Relaxed structures: Ba3Sr3Zn2CdSn3

In Ba3Sr3Zn2CdSn3, every Sn atom was replaced by Ga, Ge or In. Each began in the structure of Ba3Sr3Zn2CdSn3, and the atoms and the lattice relaxed within its symmetry.

Ba3Sr3Zn2CdSn3 (Imm2), relaxed in r2SCAN:
{"group": "Imm2", "cell": {"a": 5.808, "b": 17.429, "c": 8.209}, "sites": [["Ba", "2a", 0, 0, 0.9955], ["Ba", "4d", 0, 0.3315, 0.0024], ["Cd", "2b", 0, 0.5, 0.7515], ["Sn", "2b", 0, 0.5, 0.2483], ["Sn", "4d", 0, 0.1655, 0.2508], ["Sr", "2a", 0, 0, 0.5034], ["Sr", "4d", 0, 0.3324, 0.4983], ["Zn", "4d", 0, 0.1673, 0.7491]]}

Ba3Sr3Zn2CdSn3 (Imm2), relaxed in PBEsol:
{"group": "Imm2", "cell": {"a": 5.707, "b": 17.129, "c": 8.064}, "sites": [["Ba", "2a", 0, 0, 0.005], ["Ba", "4d", 0, 0.3312, 0.9973], ["Cd", "2b", 0, 0.5, 0.2482], ["Sn", "2b", 0, 0.5, 0.7518], ["Sn", "4d", 0, 0.1652, 0.749], ["Sr", "2a", 0, 0, 0.4963], ["Sr", "4d", 0, 0.3323, 0.5019], ["Zn", "4d", 0, 0.1672, 0.2512]]}

Ba3Sr3Zn2CdSn3 (Imm2), relaxed in r2SCAN+D3(BJ):
{"group": "Imm2", "cell": {"a": 5.763, "b": 17.295, "c": 8.144}, "sites": [["Ba", "2a", 0, 0, 0.0046], ["Ba", "4d", 0, 0.3314, 0.9975], ["Cd", "2b", 0, 0.5, 0.2484], ["Sn", "2b", 0, 0.5, 0.7517], ["Sn", "4d", 0, 0.1654, 0.7491], ["Sr", "2a", 0, 0, 0.4964], ["Sr", "4d", 0, 0.3323, 0.5018], ["Zn", "4d", 0, 0.1673, 0.251]]}

Ba3Sr3Zn2CdSn3 (Imm2), relaxed in HSE06:
{"group": "Imm2", "cell": {"a": 5.829, "b": 17.491, "c": 8.239}, "sites": [["Ba", "2a", 0, 0, 0.9958], ["Ba", "4d", 0, 0.3316, 0.0022], ["Cd", "2b", 0, 0.5, 0.7514], ["Sn", "2b", 0, 0.5, 0.2485], ["Sn", "4d", 0, 0.1658, 0.2508], ["Sr", "2a", 0, 0, 0.5028], ["Sr", "4d", 0, 0.3326, 0.4986], ["Zn", "4d", 0, 0.1672, 0.7491]]}

Ba3Sr3Zn2CdSn3 (Imm2), relaxed in r2SCAN50+SOC:
{"group": "Imm2", "cell": {"a": 5.828, "b": 17.482, "c": 8.234}, "sites": [["Ba", "2a", 0, 0, 0.003], ["Ba", "4d", 0, 0.3316, 0.9981], ["Cd", "2b", 0, 0.5, 0.2476], ["Sn", "2b", 0, 0.5, 0.7522], ["Sn", "4d", 0, 0.166, 0.749], ["Sr", "2a", 0, 0, 0.4977], ["Sr", "4d", 0, 0.333, 0.5011], ["Zn", "4d", 0, 0.1671, 0.2515]]}

Ba3Sr3Zn2CdGa3 (Imm2), relaxed in PBEsol:
{"group": "Imm2", "cell": {"a": 5.561, "b": 16.671, "c": 7.888}, "sites": [["Ba", "2a", 0, 0, 0.9929], ["Ba", "4d", 0, 0.3306, 0.0035], ["Cd", "2b", 0, 0.5, 0.7516], ["Ga", "2b", 0, 0.5, 0.248], ["Ga", "4d", 0, 0.1641, 0.2499], ["Sr", "2a", 0, 0, 0.5058], ["Sr", "4d", 0, 0.3315, 0.4972], ["Zn", "4d", 0, 0.1665, 0.7502]]}

Ba3Sr3Zn2CdGa3 (Imm2), relaxed in HSE06:
{"group": "Imm2", "cell": {"a": 5.716, "b": 17.099, "c": 8.094}, "sites": [["Ba", "2a", 0, 0, 0.9938], ["Ba", "4d", 0, 0.3309, 0.0031], ["Cd", "2b", 0, 0.5, 0.752], ["Ga", "2b", 0, 0.5, 0.2476], ["Ga", "4d", 0, 0.1642, 0.2497], ["Sr", "2a", 0, 0, 0.5051], ["Sr", "4d", 0, 0.3318, 0.4976], ["Zn", "4d", 0, 0.1664, 0.7504]]}

Ba3Sr3Zn2CdGe3 (Imm2), relaxed in PBEsol:
{"group": "Imm2", "cell": {"a": 5.532, "b": 16.612, "c": 7.805}, "sites": [["Ba", "2a", 0, 0, 0.0058], ["Ba", "4d", 0, 0.331, 0.9969], ["Cd", "2b", 0, 0.5, 0.248], ["Ge", "2b", 0, 0.5, 0.7522], ["Ge", "4d", 0, 0.1653, 0.749], ["Sr", "2a", 0, 0, 0.4955], ["Sr", "4d", 0, 0.3321, 0.5022], ["Zn", "4d", 0, 0.1673, 0.2511]]}

Ba3Sr3Zn2CdGe3 (Imm2), relaxed in HSE06:
{"group": "Imm2", "cell": {"a": 5.648, "b": 16.949, "c": 7.98}, "sites": [["Ba", "2a", 0, 0, 0.005], ["Ba", "4d", 0, 0.3314, 0.9974], ["Cd", "2b", 0, 0.5, 0.2482], ["Ge", "2b", 0, 0.5, 0.7519], ["Ge", "4d", 0, 0.166, 0.7492], ["Sr", "2a", 0, 0, 0.4964], ["Sr", "4d", 0, 0.3324, 0.5017], ["Zn", "4d", 0, 0.1673, 0.2509]]}

Ba3Sr3Zn2CdGe3 (Imm2), relaxed in r2SCAN50+SOC:
{"group": "Imm2", "cell": {"a": 5.649, "b": 16.943, "c": 7.964}, "sites": [["Ba", "2a", 0, 0, 0.0034], ["Ba", "4d", 0, 0.3311, 0.9978], ["Cd", "2b", 0, 0.5, 0.2455], ["Ge", "2b", 0, 0.5, 0.754], ["Ge", "4d", 0, 0.1662, 0.7488], ["Sr", "2a", 0, 0, 0.4965], ["Sr", "4d", 0, 0.3332, 0.5016], ["Zn", "4d", 0, 0.1672, 0.252]]}

Ba3Sr3Zn2CdIn3 (Imm2), relaxed in PBEsol:
{"group": "Imm2", "cell": {"a": 5.707, "b": 17.093, "c": 8.096}, "sites": [["Ba", "2a", 0, 0, 0.0068], ["Ba", "4d", 0, 0.3306, 0.9968], ["Cd", "2b", 0, 0.5, 0.248], ["In", "2b", 0, 0.5, 0.7524], ["In", "4d", 0, 0.1638, 0.7498], ["Sr", "2a", 0, 0, 0.4946], ["Sr", "4d", 0, 0.3316, 0.5026], ["Zn", "4d", 0, 0.1662, 0.2499]]}

Ba3Sr3Zn2CdIn3 (Imm2), relaxed in r2SCAN+D3(BJ):
{"group": "Imm2", "cell": {"a": 5.771, "b": 17.277, "c": 8.173}, "sites": [["Ba", "2a", 0, 0, 0.9935], ["Ba", "4d", 0, 0.3306, 0.0029], ["Cd", "2b", 0, 0.5, 0.752], ["In", "2b", 0, 0.5, 0.2477], ["In", "4d", 0, 0.1636, 0.2503], ["Sr", "2a", 0, 0, 0.5056], ["Sr", "4d", 0, 0.3315, 0.4973], ["Zn", "4d", 0, 0.166, 0.7501]]}

Ba3Sr3Zn2CdIn3 (Imm2), relaxed in HSE06:
{"group": "Imm2", "cell": {"a": 5.857, "b": 17.524, "c": 8.295}, "sites": [["Ba", "2a", 0, 0, 0.0059], ["Ba", "4d", 0, 0.3309, 0.9973], ["Cd", "2b", 0, 0.5, 0.2477], ["In", "2b", 0, 0.5, 0.7526], ["In", "4d", 0, 0.1639, 0.7499], ["Sr", "2a", 0, 0, 0.4953], ["Sr", "4d", 0, 0.3319, 0.5023], ["Zn", "4d", 0, 0.1661, 0.2498]]}

Ba3Sr3Zn2CdGa3 (Imm2), held on the lattice of Ba3Sr3Zn2CdSn3, relaxed in r2SCAN:
{"group": "Imm2", "cell": {"a": 5.804, "b": 17.415, "c": 8.22}, "sites": [["Ba", "2a", 0, 0, 0.9941], ["Ba", "4d", 0, 0.331, 0.0029], ["Cd", "2b", 0, 0.5, 0.7522], ["Ga", "2b", 0, 0.5, 0.2472], ["Ga", "4d", 0, 0.1644, 0.2497], ["Sr", "2a", 0, 0, 0.5049], ["Sr", "4d", 0, 0.3317, 0.4976], ["Zn", "4d", 0, 0.1664, 0.7506]]}

Ba3Sr3Zn2CdGa3 (Imm2), held on the lattice of Ba3Sr3Zn2CdSn3, relaxed in PBEsol:
{"group": "Imm2", "cell": {"a": 5.701, "b": 17.099, "c": 8.085}, "sites": [["Ba", "2a", 0, 0, 0.0064], ["Ba", "4d", 0, 0.3309, 0.9968], ["Cd", "2b", 0, 0.5, 0.2482], ["Ga", "2b", 0, 0.5, 0.7523], ["Ga", "4d", 0, 0.1645, 0.7504], ["Sr", "2a", 0, 0, 0.4952], ["Sr", "4d", 0, 0.3317, 0.5023], ["Zn", "4d", 0, 0.1664, 0.2494]]}

Ba3Sr3Zn2CdGa3 (Imm2), held on the lattice of Ba3Sr3Zn2CdSn3, relaxed in HSE06:
{"group": "Imm2", "cell": {"a": 5.826, "b": 17.479, "c": 8.251}, "sites": [["Ba", "2a", 0, 0, 0.0057], ["Ba", "4d", 0, 0.331, 0.9972], ["Cd", "2b", 0, 0.5, 0.2475], ["Ga", "2b", 0, 0.5, 0.7531], ["Ga", "4d", 0, 0.1644, 0.7506], ["Sr", "2a", 0, 0, 0.4956], ["Sr", "4d", 0, 0.332, 0.5021], ["Zn", "4d", 0, 0.1663, 0.2492]]}
